Relaxed structures from a DFT study of Ca on Sr's site in SrBi2Ta2O9 (Cmc21)

They can include metastable forms and reference structures, such as a clean host or a free molecule. Learned potentials proposed many of the starting structures, and made any amorphous part.

A periodic cell (Bi36CaO162Sr17Ta36, charge +2), relaxed in r2SCAN:
252
Lattice="12.5713 8.3291 0 12.5713 -8.3291 0 0 0 -16.6749" pbc="T T T"
Ca 12.633 -6.665 -16.655
Ta 22.843 -1.484 -16.657
Bi 7.564 -1.217 -16.305
Bi 17.597 -1.209 -16.296
Bi 5.04 1.524 -16.323
Bi 20.122 1.55 -16.29
Bi 7.466 4.29 -16.323
Bi 17.66 4.309 -16.292
O 1.813 0.074 -15.607
O 10.465 -2.714 -15.501
O 14.719 -2.681 -15.519
O 10.484 2.869 -15.513
O 14.664 2.881 -15.523
O 10.882 -5.533 -15.422
O 14.255 -5.477 -15.391
O 22.877 -0.012 -15.413
O 10.872 0.057 -15.393
O 14.291 0.068 -15.389
O 10.99 5.629 -15.403
O 14.17 5.679 -15.449
O 6.348 -2.7 -15.1
O 18.8 -2.715 -15.097
O 6.294 0.087 -15.116
O 18.876 0.084 -15.097
O 6.28 2.847 -15.11
O 18.852 2.87 -15.1
O 3.906 1.65 -14.21
O 8.662 4.587 -14.173
O 16.485 4.601 -14.171
O 12.518 -7.153 -14.095
O 12.582 -1.619 -14.082
O 8.633 -0.998 -14.104
O 16.531 -0.993 -14.086
O 21.178 1.816 -14.099
O 12.569 3.928 -14.069
Ta 10.454 -6.914 -13.99
Ta 14.631 -6.928 -14.023
Sr 12.562 -4.136 -13.968
Ta 10.479 -1.364 -13.995
Ta 14.684 -1.363 -13.998
Sr 12.583 1.398 -13.985
Ta 10.485 4.161 -13.982
Ta 14.649 4.201 -14.019
Sr 12.579 6.99 -13.9
Bi 7.561 -4.332 -13.505
Bi 17.602 -4.325 -13.513
Bi 5.049 -1.559 -13.539
Bi 20.095 -1.565 -13.53
Bi 7.544 1.212 -13.521
Bi 17.603 1.215 -13.503
O 2.076 -0.095 -12.777
O 14.687 -2.854 -12.74
O 10.463 -2.838 -12.721
O 23.032 -0.035 -12.679
O 10.437 2.711 -12.729
O 14.706 2.731 -12.745
O 10.847 -5.581 -12.611
O 14.282 -5.624 -12.631
O 10.882 -0.04 -12.611
O 14.278 -0.039 -12.614
O 10.865 5.517 -12.619
O 14.265 5.515 -12.623
O 6.301 -2.863 -12.32
O 18.83 -2.879 -12.335
O 6.284 -0.091 -12.327
O 18.875 -0.089 -12.313
O 6.296 2.68 -12.337
O 18.845 2.695 -12.312
O 16.519 -4.55 -11.332
O 8.618 -4.525 -11.293
O 12.581 -3.925 -11.302
O 3.954 -1.752 -11.338
O 21.184 -1.769 -11.326
O 8.634 1.008 -11.32
O 16.523 1.021 -11.327
O 12.577 1.657 -11.313
O 12.567 7.189 -11.282
Sr 12.558 -6.938 -11.193
Ta 10.467 -4.161 -11.213
Ta 14.676 -4.165 -11.225
Ta 2.111 -1.388 -11.225
Sr 12.586 -1.391 -11.204
Ta 23.029 -1.39 -11.21
Ta 10.477 1.385 -11.214
Ta 14.674 1.399 -11.228
Sr 12.578 4.179 -11.188
Bi 7.543 -1.211 -10.746
Bi 17.6 -1.199 -10.73
Bi 5.036 1.564 -10.744
Bi 20.113 1.572 -10.736
Bi 7.545 4.348 -10.734
Bi 17.608 4.351 -10.741
O 14.699 -2.69 -9.955
O 2.126 0.102 -9.975
O 10.478 -2.679 -9.946
O 23.02 0.066 -9.907
O 10.461 2.86 -9.945
O 14.687 2.869 -9.95
O 10.876 -5.49 -9.826
O 14.273 -5.492 -9.84
O 10.9 0.071 -9.833
O 14.279 0.071 -9.838
O 10.87 5.608 -9.832
O 14.283 5.621 -9.837
O 6.311 -2.678 -9.541
O 18.846 -2.673 -9.547
O 6.283 0.101 -9.544
O 18.871 0.105 -9.534
O 6.304 2.876 -9.546
O 18.842 2.877 -9.532
O 12.578 -7.175 -8.51
Ta 14.684 -6.914 -8.457
O 12.586 -1.613 -8.509
Ta 10.485 -1.334 -8.457
O 8.638 -0.977 -8.547
O 16.529 -0.982 -8.54
O 3.961 1.781 -8.548
O 21.198 1.791 -8.529
O 12.575 3.944 -8.507
O 8.621 4.558 -8.542
O 16.531 4.562 -8.536
Ta 10.475 -6.911 -8.432
Sr 12.592 -4.138 -8.431
Ta 14.678 -1.356 -8.441
Sr 12.588 1.423 -8.415
Ta 10.472 4.191 -8.438
Ta 14.683 4.197 -8.443
Sr 12.571 6.961 -8.422
Bi 7.551 -4.335 -7.974
Bi 17.602 -4.33 -7.969
Bi 5.047 -1.557 -7.964
Bi 20.114 -1.553 -7.965
Bi 7.546 1.234 -7.975
Bi 17.605 1.229 -7.969
O 10.455 -2.833 -7.185
O 14.7 -2.837 -7.17
O 2.125 -0.066 -7.178
O 10.462 2.718 -7.157
O 14.697 2.722 -7.161
O 14.288 -5.59 -7.062
O 14.289 -0.031 -7.05
O 23.034 -0.032 -7.118
O 10.863 5.524 -7.051
O 14.279 5.518 -7.058
O 10.894 -5.583 -7.048
O 10.884 -0.036 -7.049
O 6.316 -2.866 -6.765
O 18.838 -2.851 -6.771
O 6.292 -0.079 -6.766
O 18.881 -0.063 -6.753
O 6.304 2.7 -6.766
O 18.856 2.692 -6.751
O 8.642 -4.544 -5.764
O 16.534 -4.548 -5.764
O 3.975 -1.774 -5.762
O 21.187 -1.754 -5.752
Sr 12.612 -6.944 -5.681
Ta 14.686 -4.168 -5.664
Ta 10.473 -4.119 -5.713
O 12.579 -3.915 -5.731
Ta 2.13 -1.389 -5.676
Ta 23.034 -1.387 -5.657
O 8.633 1.012 -5.748
O 16.529 1.028 -5.749
Ta 10.482 1.396 -5.652
Ta 14.68 1.4 -5.66
O 12.582 1.65 -5.73
O 12.58 7.185 -5.716
Sr 12.593 -1.377 -5.644
Sr 12.574 4.178 -5.644
Bi 7.583 -1.183 -5.215
Bi 17.579 -1.197 -5.206
Bi 5.032 1.575 -5.191
Bi 20.103 1.552 -5.202
Bi 7.533 4.342 -5.201
Bi 17.637 4.34 -5.195
O 10.472 -2.684 -4.403
O 14.696 -2.684 -4.395
O 2.141 0.075 -4.393
O 10.479 2.861 -4.363
O 14.68 2.871 -4.362
O 10.875 -5.472 -4.268
O 14.3 -5.486 -4.264
O 23.041 0.042 -4.311
O 10.892 0.062 -4.274
O 14.277 0.07 -4.273
O 10.863 5.601 -4.273
O 14.298 5.608 -4.283
O 6.343 -2.678 -4.002
O 18.808 -2.69 -4.009
O 6.281 0.07 -3.983
O 18.867 0.081 -3.99
O 6.307 2.863 -3.994
O 18.871 2.859 -3.976
O 12.601 -7.181 -3.03
Ta 10.558 -6.818 -2.957
O 12.585 -1.613 -2.952
O 8.638 -0.99 -3.001
O 16.531 -0.986 -2.996
O 3.951 1.762 -2.979
O 8.614 4.551 -2.987
O 16.523 4.573 -2.967
Sr 12.594 6.946 -2.986
Ta 14.671 -6.932 -2.873
Sr 12.62 -4.114 -2.869
Ta 10.483 -1.362 -2.89
Ta 14.684 -1.352 -2.893
Sr 12.576 1.429 -2.863
O 21.265 1.689 -2.856
O 12.576 3.99 -2.908
Ta 10.459 4.206 -2.868
Ta 14.687 4.203 -2.885
Bi 20.028 -1.553 -2.473
Bi 5.146 -1.528 -2.513
Bi 7.567 -4.352 -2.381
Bi 17.585 -4.358 -2.422
Bi 7.577 1.232 -2.406
Bi 17.597 1.232 -2.398
O 10.472 -2.867 -1.631
O 14.695 -2.859 -1.627
O 2.133 -0.11 -1.614
O 10.473 2.716 -1.605
O 14.681 2.743 -1.594
O 10.983 -5.63 -1.47
O 14.245 -5.636 -1.461
O 23.225 -0.1 -1.512
O 10.873 -0.049 -1.494
O 14.294 -0.037 -1.497
O 14.253 5.587 -1.455
O 10.821 5.536 -1.433
O 6.334 -2.855 -1.225
O 18.797 -2.865 -1.23
O 6.316 -0.088 -1.231
O 18.85 -0.086 -1.219
O 6.312 2.693 -1.216
O 18.847 2.695 -1.186
O 24.51 -0.415 -0.781
O 8.65 -4.569 -0.235
O 16.528 -4.567 -0.218
O 12.586 -3.919 -0.162
O 21.036 -1.715 -0.16
O 8.626 1.029 -0.216
O 16.534 1.034 -0.206
O 12.579 1.616 -0.184
Ta 10.488 -4.163 -0.114
Ta 14.7 -4.149 -0.108
Ta 2.297 -1.396 -0.116
Sr 12.585 -1.379 -0.083
Ta 10.476 1.383 -0.106
Ta 14.683 1.388 -0.105
Sr 12.582 4.109 -0.117
O 4.082 -1.632 -0.007

A periodic cell (Bi36CaO162Sr17Ta36, charge +2), relaxed in r2SCAN:
252
Lattice="12.5713 8.3291 0 12.5713 -8.3291 0 0 0 -16.6749" pbc="T T T"
Ca 12.421 -7.016 -16.542
Bi 7.54 -1.223 -16.3
Bi 17.593 -1.184 -16.295
Bi 5.015 1.528 -16.344
Bi 20.08 1.565 -16.315
Bi 7.515 4.326 -16.316
Bi 17.575 4.336 -16.297
O 2.117 0.103 -15.578
O 14.161 -5.547 -15.487
O 10.519 -2.729 -15.504
O 14.871 -2.714 -15.514
O 23.048 0.084 -15.523
O 10.475 2.846 -15.511
O 14.677 2.845 -15.526
O 10.898 -5.516 -15.405
O 10.867 0.043 -15.397
O 14.285 0.029 -15.395
O 10.901 5.611 -15.407
O 14.269 5.612 -15.408
O 6.247 2.888 -15.159
O 6.298 -2.698 -15.11
O 18.833 -2.679 -15.108
O 6.27 0.069 -15.098
O 18.873 0.096 -15.101
O 18.825 2.862 -15.102
O 3.917 1.807 -14.169
O 12.558 -7.207 -14.098
O 12.614 -1.662 -14.126
O 8.636 -1.043 -14.107
O 16.523 -0.97 -14.061
O 21.179 1.767 -14.117
O 12.578 3.928 -14.081
O 8.626 4.548 -14.122
O 16.517 4.546 -14.123
Ta 14.654 -6.932 -14.037
Ta 10.481 -1.38 -14.004
Ta 14.672 -1.339 -13.958
Sr 12.566 1.409 -13.998
Ta 23.015 1.393 -13.99
Ta 10.47 4.178 -14.012
Ta 14.668 4.171 -14.013
Sr 12.575 6.936 -13.976
Sr 12.528 -4.17 -13.945
Bi 7.527 -4.337 -13.545
Bi 17.599 -4.345 -13.519
Bi 5.035 -1.558 -13.54
Bi 20.104 -1.57 -13.532
Bi 7.545 1.203 -13.532
Bi 17.594 1.215 -13.52
O 2.121 -0.087 -12.779
O 14.267 -5.602 -12.653
O 10.487 -2.852 -12.72
O 14.689 -2.862 -12.747
O 23.007 -0.076 -12.722
O 10.469 2.703 -12.733
O 14.69 2.681 -12.748
O 10.861 -5.613 -12.616
O 10.912 -0.063 -12.626
O 14.246 -0.06 -12.598
O 10.868 5.501 -12.62
O 14.279 5.49 -12.619
O 6.301 2.669 -12.36
O 6.302 -2.867 -12.334
O 18.842 -2.868 -12.318
O 6.285 -0.105 -12.333
O 18.878 -0.086 -12.321
O 18.838 2.696 -12.319
O 8.637 0.982 -11.363
O 16.522 -4.568 -11.335
O 8.619 -4.547 -11.317
O 12.576 -3.944 -11.29
O 3.955 -1.766 -11.337
O 21.195 -1.778 -11.311
O 16.516 0.988 -11.329
O 12.576 1.634 -11.285
O 12.574 7.182 -11.31
Sr 12.581 -6.953 -11.204
Ta 10.463 -4.185 -11.214
Ta 14.674 -4.186 -11.233
Sr 12.565 -1.418 -11.178
Ta 10.482 1.373 -11.228
Ta 14.673 1.375 -11.221
Sr 12.57 4.157 -11.213
Ta 10.472 6.917 -11.224
Ta 14.68 6.926 -11.239
Bi 7.548 -1.229 -10.771
Bi 17.613 -1.22 -10.761
Bi 20.104 1.565 -10.752
Bi 7.572 4.349 -10.752
Bi 17.606 4.336 -10.77
Bi 5.046 1.562 -10.746
O 14.696 -2.701 -9.969
O 2.121 0.091 -9.986
O 14.707 2.865 -9.975
O 10.454 -2.719 -9.934
O 23.042 0.049 -9.919
O 10.443 2.838 -9.942
O 10.874 -5.516 -9.835
O 14.286 -5.506 -9.839
O 10.866 0.04 -9.839
O 14.282 0.058 -9.826
O 10.884 5.592 -9.842
O 14.282 5.613 -9.838
O 6.308 -2.699 -9.561
O 6.294 0.078 -9.559
O 6.327 2.868 -9.575
O 18.828 2.859 -9.552
O 18.868 -2.677 -9.546
O 18.877 0.076 -9.537
O 3.975 1.771 -8.553
O 8.632 4.561 -8.56
O 12.587 -7.178 -8.495
O 12.575 -1.641 -8.532
O 8.628 -1.019 -8.525
O 16.527 -1.02 -8.527
Ta 2.129 1.388 -8.457
O 21.19 1.761 -8.534
O 12.574 3.925 -8.521
Ta 14.684 4.151 -8.474
O 16.522 4.556 -8.537
Ta 10.467 -6.932 -8.448
Sr 12.59 -4.173 -8.418
Ta 10.479 -1.383 -8.44
Ta 14.676 -1.389 -8.445
Sr 12.57 1.387 -8.419
Ta 10.476 4.178 -8.443
Sr 12.57 6.952 -8.448
Bi 7.525 -4.338 -7.989
Bi 17.649 -4.319 -7.994
Bi 5.042 -1.569 -7.992
Bi 20.12 -1.546 -7.984
Bi 7.596 1.187 -8.018
Bi 17.571 1.197 -7.988
O 14.661 -2.879 -7.181
O 2.158 -0.117 -7.219
O 10.472 2.709 -7.159
O 14.69 2.675 -7.199
O 10.876 -5.595 -7.061
O 10.498 -2.848 -7.136
O 10.891 -0.053 -7.063
O 14.268 -0.075 -7.051
O 23.044 -0.027 -7.111
O 14.267 5.462 -7.058
O 14.31 -5.636 -7.037
O 10.849 5.525 -7.043
O 6.301 -2.867 -6.78
O 18.872 -2.844 -6.773
O 6.287 -0.065 -6.787
O 18.872 -0.069 -6.766
O 6.37 2.699 -6.815
O 18.814 2.685 -6.785
O 8.613 -4.547 -5.777
O 16.563 -4.513 -5.803
O 3.962 -1.791 -5.78
O 8.633 0.975 -5.793
O 16.521 0.99 -5.786
O 12.612 7.179 -5.786
Sr 12.578 -6.937 -5.697
Ta 10.454 -4.202 -5.672
Ta 14.715 -4.2 -5.665
O 12.592 -4.007 -5.671
O 21.224 -1.667 -5.669
Sr 12.58 -1.436 -5.653
Ta 10.474 1.362 -5.667
Ta 14.674 1.362 -5.671
O 12.578 1.615 -5.724
Ta 14.67 6.855 -5.74
Sr 12.564 4.129 -5.649
Ta 10.508 6.943 -5.645
Bi 5.163 1.54 -5.321
Bi 20.025 1.523 -5.267
Bi 7.566 -1.235 -5.192
Bi 17.584 -1.239 -5.192
Bi 17.581 4.348 -5.207
Bi 7.587 4.367 -5.183
O 2.118 0.094 -4.481
O 10.478 -2.743 -4.37
O 14.691 -2.695 -4.428
O 10.445 2.84 -4.387
O 14.699 2.861 -4.42
O 10.865 0.028 -4.284
O 14.295 0.043 -4.266
O 23.29 0.079 -4.291
O 10.91 5.598 -4.274
O 14.277 5.621 -4.272
O 10.824 -5.551 -4.247
O 14.409 -5.511 -4.203
O 6.313 -2.723 -3.983
O 18.848 -2.69 -4
O 6.296 0.079 -4.03
O 18.84 0.082 -4.004
O 18.809 2.85 -4.007
O 6.367 2.856 -4.039
O 12.571 -1.626 -2.964
O 16.527 -1.054 -2.99
O 8.613 -1.048 -3.018
Ta 2.347 1.255 -3.019
O 12.578 3.9 -2.976
O 8.639 4.57 -2.997
O 16.516 4.551 -2.99
Sr 12.525 -4.139 -2.932
Ta 10.464 -1.389 -2.894
Ta 14.677 -1.405 -2.899
Sr 12.575 1.371 -2.87
Ta 22.897 1.415 -2.851
O 4.121 1.699 -2.932
O 21.092 1.654 -2.928
Ta 10.484 4.17 -2.892
Ta 14.669 4.165 -2.892
Sr 12.572 6.938 -2.846
O 12.709 -7.062 -2.732
Bi 17.613 -4.359 -2.466
Bi 7.455 -4.307 -2.459
Bi 5.006 -1.575 -2.393
Bi 20.081 -1.567 -2.407
Bi 7.525 1.205 -2.428
Bi 17.585 1.211 -2.416
O 13.521 -6.213 -1.785
O 14.661 -2.978 -1.697
O 2.306 -0.199 -1.745
O 10.475 -2.868 -1.604
O 23.026 -0.083 -1.618
O 10.462 2.703 -1.606
O 14.695 2.661 -1.642
O 10.833 -5.643 -1.466
O 10.84 -0.059 -1.506
O 14.301 -0.112 -1.479
O 10.904 5.5 -1.497
O 14.244 5.467 -1.49
O 6.289 -2.88 -1.22
O 18.8 -2.88 -1.207
O 6.272 -0.106 -1.22
O 18.854 -0.091 -1.206
O 6.301 2.689 -1.234
O 18.812 2.687 -1.226
O 16.257 -4.868 -0.516
O 12.633 -3.927 -0.247
O 3.955 -1.806 -0.213
O 21.197 -1.764 -0.216
O 8.608 1.01 -0.195
O 16.527 1.004 -0.197
O 12.577 1.589 -0.194
O 12.605 7.282 -0.231
O 8.594 -4.51 -0.144
Ta 10.42 -4.196 -0.108
Sr 12.523 -1.36 -0.1
Ta 10.451 1.372 -0.113
Ta 14.674 1.361 -0.115
Sr 12.574 4.121 -0.088
Ta 10.464 6.921 -0.121
Ta 14.669 6.929 -0.127
Ta 14.592 -4.084 -0.04

A periodic cell (Bi16CaO72Sr7Ta16, charge +2), relaxed in r2SCAN:
112
Lattice="0 0 -11.1166 0 11.1055 -5.5583 12.5713 -2.7764 0" pbc="T T T"
O 10.513 8.584 -15.663
O 1.728 8.336 -15.381
O 6.318 8.408 -15.1
O 12.54 3.941 -14.129
Ta 10.48 4.263 -14.082
O 8.618 4.566 -14.126
Ta 2.077 6.931 -13.969
O 3.925 7.232 -14.012
Sr 0.064 9.709 -13.981
Bi 5.08 4.011 -13.612
Bi 7.55 6.734 -13.518
Bi 5.037 9.536 -13.529
O 10.47 2.711 -12.791
O 10.295 8.183 -12.812
O 1.696 2.723 -12.553
O 1.845 5.46 -12.602
O 10.859 5.477 -12.603
O 1.677 8.265 -12.592
O 6.294 2.673 -12.384
O 6.272 5.448 -12.338
O 6.3 8.229 -12.326
Ta 10.238 1.506 -11.367
O 8.468 1.055 -11.27
O 4.035 3.882 -11.303
O 8.611 6.534 -11.303
O 12.522 7.188 -11.336
O 3.931 9.362 -11.32
Ca 0.145 1.296 -11.203
Ta 2.233 4.106 -11.19
Sr 12.563 4.153 -11.178
Ta 10.468 6.893 -11.177
Ta 2.091 9.699 -11.212
O 12.445 1.455 -11.066
Bi 7.534 -1.245 -10.793
Bi 5.112 1.502 -10.815
Bi 5.035 7.105 -10.77
Bi 7.543 4.351 -10.742
O 11.609 0.45 -10.273
O 10.347 2.876 -10.002
O 10.469 8.442 -10.017
O 2.084 0.044 -9.911
O 2.07 5.552 -9.879
O 1.761 2.774 -9.843
O 10.863 5.608 -9.811
O 1.669 8.355 -9.842
O 6.279 0.061 -9.581
O 6.309 2.846 -9.564
O 6.257 5.637 -9.547
O 6.29 8.404 -9.549
O 8.843 -0.768 -8.839
O 12.515 -1.609 -8.583
O 3.929 7.311 -8.551
O 3.99 1.703 -8.467
O 12.54 3.922 -8.519
O 8.609 4.559 -8.53
Ta 10.547 -1.489 -8.391
Ta 2.168 1.396 -8.429
Ta 10.453 4.169 -8.418
Ta 2.092 6.955 -8.436
Sr 0.005 9.746 -8.405
Sr 0.101 4.211 -8.304
Bi 7.549 1.23 -8.009
Bi 5.059 3.992 -7.992
Bi 7.523 6.785 -7.995
Bi 4.989 9.523 -7.981
O 10.397 8.189 -7.277
O 10.455 2.658 -7.21
O 2.053 -0.071 -7.148
O 10.895 -0.063 -7.107
O 2.092 5.513 -7.096
O 1.686 8.29 -7.055
O 1.719 2.716 -7.047
O 10.851 5.485 -7.024
O 6.298 -0.113 -6.828
O 6.316 2.698 -6.779
O 6.263 5.475 -6.771
O 6.264 8.224 -6.782
O 8.621 0.981 -5.782
O 3.954 9.333 -5.762
O 0.005 10.015 -5.756
Ta 10.456 1.369 -5.674
O 3.964 3.776 -5.744
O -0.001 4.392 -5.703
O 8.621 6.596 -5.719
Ta 10.462 6.997 -5.71
Ta 2.111 9.694 -5.655
Sr 0.031 1.385 -5.598
Ta 2.124 4.143 -5.632
Sr 0.008 6.927 -5.647
Bi 5.019 1.57 -5.261
Bi 7.535 -1.242 -5.198
Bi 7.559 4.358 -5.229
Bi 5.043 7.105 -5.193
O 10.427 2.877 -4.434
O 2.039 0.042 -4.338
O 10.861 0.044 -4.294
O 1.692 2.799 -4.262
O 2.12 5.547 -4.289
O 10.871 5.692 -4.265
O 6.23 0.074 -4.045
O 6.316 2.841 -4.023
O 6.268 5.614 -3.993
O 8.586 -1.037 -3.032
O 3.943 1.763 -3.006
O 12.544 -1.592 -2.866
Ta 10.442 -1.358 -2.891
Ta 2.112 1.399 -2.862
Sr 12.561 1.378 -2.906
Bi 7.452 1.209 -2.544
O 2.139 -0.059 -1.568
O 10.73 -0.024 -1.498
O 6.229 -0.078 -1.251

A periodic cell (Bi16CaO72Sr7Ta16, charge +2), relaxed in HSE06:
112
Lattice="0 0 -11.1166 0 11.1055 -5.5583 12.5713 -2.7764 0" pbc="T T T"
O 1.604 8.422 -15.476
O 10.327 8.268 -15.379
O 6.319 8.413 -15.106
O 8.688 4.553 -14.197
O 3.902 7.359 -14.176
O 0.003 6.703 -14.065
Ta 10.508 4.144 -13.981
Ta 2.072 6.973 -14.032
Sr 0.016 9.747 -13.917
Bi 5.031 3.936 -13.466
Bi 7.542 6.717 -13.475
Bi 5.05 9.502 -13.505
O 10.472 2.709 -12.715
O 2.116 5.504 -12.742
O 1.699 8.287 -12.65
O 1.678 2.709 -12.606
O 10.864 5.524 -12.643
O 10.484 8.319 -12.643
O 6.309 2.632 -12.347
O 6.295 5.409 -12.336
O 6.277 8.182 -12.328
O 8.687 0.987 -11.373
O 3.942 9.333 -11.369
O 3.931 3.785 -11.348
O 0.018 4.415 -11.305
O 8.641 6.567 -11.327
O 0.008 9.942 -11.287
Ta 10.518 1.371 -11.21
Ta 2.11 4.187 -11.236
Sr 0.014 6.949 -11.211
Ta 10.468 6.941 -11.218
Ta 2.11 9.711 -11.238
Ca 0.079 1.641 -11.133
Bi 7.563 -1.227 -10.695
Bi 5.055 1.537 -10.711
Bi 7.52 4.324 -10.7
Bi 5.018 7.116 -10.738
O 1.809 0.043 -10.047
O 10.915 -0.016 -9.891
O 1.673 2.831 -9.871
O 10.509 2.793 -9.899
O 2.098 5.624 -9.925
O 10.878 5.561 -9.866
O 1.717 8.363 -9.87
O 10.495 8.327 -9.845
O 6.328 0.118 -9.569
O 6.257 2.888 -9.563
O 6.27 5.67 -9.575
O 6.274 8.438 -9.58
O 3.886 1.629 -8.667
O 8.651 -0.949 -8.561
O 8.641 4.525 -8.576
O 3.922 7.336 -8.554
Sr 0.017 9.718 -8.557
O 12.526 -1.615 -8.538
Ta 2.049 1.392 -8.483
O 0.004 6.757 -8.476
Ta 10.48 -1.375 -8.44
Sr 0.009 4.206 -8.436
Ta 10.479 4.217 -8.448
Ta 2.101 6.968 -8.442
Bi 7.465 6.731 -7.988
Bi 5.134 9.551 -8.025
Bi 7.541 1.187 -7.942
Bi 5.014 3.946 -7.909
O 2.061 -0.083 -7.212
O 10.481 2.737 -7.152
O 2.092 5.514 -7.153
O 10.868 -0.022 -7.08
O 1.716 2.718 -7.111
O 10.823 5.534 -7.023
O 10.666 8.237 -7.043
O 1.677 8.363 -7.037
O 6.344 -0.175 -6.786
O 6.229 2.603 -6.781
O 6.266 5.386 -6.81
O 6.258 8.182 -6.818
O 11.928 7.897 -6.343
O 8.65 1.006 -5.761
O 3.926 3.758 -5.78
O 0.008 4.361 -5.76
Sr 0.027 1.378 -5.691
Ta 10.477 1.417 -5.72
Ta 2.092 4.141 -5.667
O 8.499 6.586 -5.743
Sr 0.022 6.871 -5.692
Ta 2.282 9.698 -5.687
O 4.049 9.462 -5.586
Ta 10.291 6.829 -5.539
Bi 7.531 -1.204 -5.21
Bi 5.002 1.547 -5.115
Bi 7.485 4.262 -5.15
Bi 5.092 7.076 -5.136
O 2.135 0.055 -4.403
O 10.519 2.829 -4.382
O 2.075 5.616 -4.399
O 10.879 0.043 -4.299
O 1.714 2.817 -4.294
O 10.998 5.591 -4.316
O 6.304 0.056 -3.986
O 6.261 2.864 -4.007
O 6.29 5.634 -4.006
Ta 10.561 -1.27 -2.965
O 0.041 1.139 -3.036
O 3.927 1.759 -3.002
O 8.72 -1.09 -2.867
Ta 2.081 1.385 -2.873
Sr 0.052 4.195 -2.887
Bi 7.585 1.17 -2.329
O 2.12 -0.103 -1.612
O 10.996 -0.065 -1.497
O 6.349 -0.159 -1.23

A periodic cell (Bi16CaO72Sr7Ta16), relaxed in HSE06:
112
Lattice="0 0 -11.1166 0 11.1055 -5.5583 12.5713 -2.7764 0" pbc="T T T"
O 10.466 8.418 -15.551
O 1.658 8.38 -15.426
O 6.255 8.479 -15.112
O 12.569 3.906 -14.094
O 8.663 4.558 -14.14
O 3.909 7.331 -14.134
Ta 10.497 4.179 -14.02
Ta 2.077 6.956 -14.018
Sr 0 9.721 -13.989
Bi 5.019 3.971 -13.458
Bi 7.539 6.756 -13.463
Bi 5.028 9.532 -13.46
O 10.467 2.673 -12.77
O 2.1 5.446 -12.773
O 10.489 8.244 -12.77
O 1.606 2.659 -12.591
O 10.886 5.488 -12.638
O 1.683 8.263 -12.637
O 6.258 2.639 -12.334
O 6.315 5.412 -12.331
O 6.251 8.183 -12.338
O 8.677 0.972 -11.359
O 3.89 3.744 -11.364
O 8.651 6.562 -11.354
O 3.92 9.337 -11.354
O -0.001 4.45 -11.331
O 0.001 9.956 -11.319
Ta 10.508 1.375 -11.239
Ta 2.059 4.15 -11.238
Ta 10.485 6.936 -11.236
Sr 0 6.953 -11.212
Ta 2.085 9.714 -11.236
Ca 12.562 -1.357 -11.119
Bi 7.546 -1.192 -10.684
Bi 5.023 1.589 -10.682
Bi 7.539 4.363 -10.681
Bi 5.03 7.148 -10.675
O 2.121 0.086 -9.992
O 10.47 2.826 -9.96
O 2.1 5.601 -9.96
O 10.47 8.406 -9.985
O 10.946 0.029 -9.878
O 1.624 2.805 -9.877
O 10.88 5.597 -9.867
O 1.693 8.372 -9.865
O 6.318 0.151 -9.556
O 6.252 2.933 -9.561
O 6.319 5.709 -9.557
O 6.26 8.482 -9.553
O 8.669 -0.982 -8.582
O 0.003 1.113 -8.586
O 3.904 1.799 -8.585
O 12.57 3.915 -8.562
O 8.658 4.555 -8.555
Ta 10.499 -1.372 -8.466
Ta 2.071 1.406 -8.465
O 3.912 7.331 -8.549
Sr 0 4.183 -8.435
Ta 10.492 4.181 -8.45
Ta 2.077 6.958 -8.449
Sr 0 9.72 -8.44
Bi 7.541 1.202 -7.901
Bi 5.023 3.979 -7.901
Bi 7.542 6.754 -7.895
Bi 5.017 9.527 -7.886
O 2.088 -0.088 -7.214
O 10.489 2.7 -7.191
O 2.081 5.472 -7.193
O 10.436 8.213 -7.234
O 10.906 -0.06 -7.085
O 1.667 2.714 -7.082
O 10.92 5.496 -7.075
O 1.648 8.267 -7.074
O 6.321 -0.148 -6.779
O 6.241 2.624 -6.781
O 6.315 5.408 -6.778
O 6.255 8.186 -6.774
O 8.66 0.994 -5.795
O 3.91 3.772 -5.796
O 0 4.404 -5.759
O 8.665 6.548 -5.782
O 3.907 9.317 -5.795
O 0.007 10.078 -5.773
Ta 10.495 1.372 -5.673
Ta 2.075 4.149 -5.673
Sr 0 6.914 -5.657
Ta 10.496 6.945 -5.684
Ta 2.07 9.723 -5.682
Sr 0 1.377 -5.646
Bi 7.552 -1.181 -5.108
Bi 5.02 1.59 -5.113
Bi 7.549 4.366 -5.119
Bi 5.027 7.14 -5.122
O 2.101 0.078 -4.428
O 10.48 2.847 -4.418
O 2.091 5.624 -4.418
O 10.896 0.052 -4.293
O 1.677 2.828 -4.291
O 10.918 5.607 -4.312
O 6.318 0.159 -3.999
O 6.25 2.931 -3.999
O 6.315 5.703 -3.998
O 8.675 -0.974 -3.001
O 0 1.106 -3.015
O 3.897 1.804 -2.994
Ta 10.507 -1.382 -2.881
Ta 2.065 1.395 -2.879
Sr 0 4.167 -2.875
Bi 7.548 1.197 -2.341
O 2.141 -0.124 -1.681
O 10.961 -0.112 -1.478
O 6.315 -0.142 -1.219
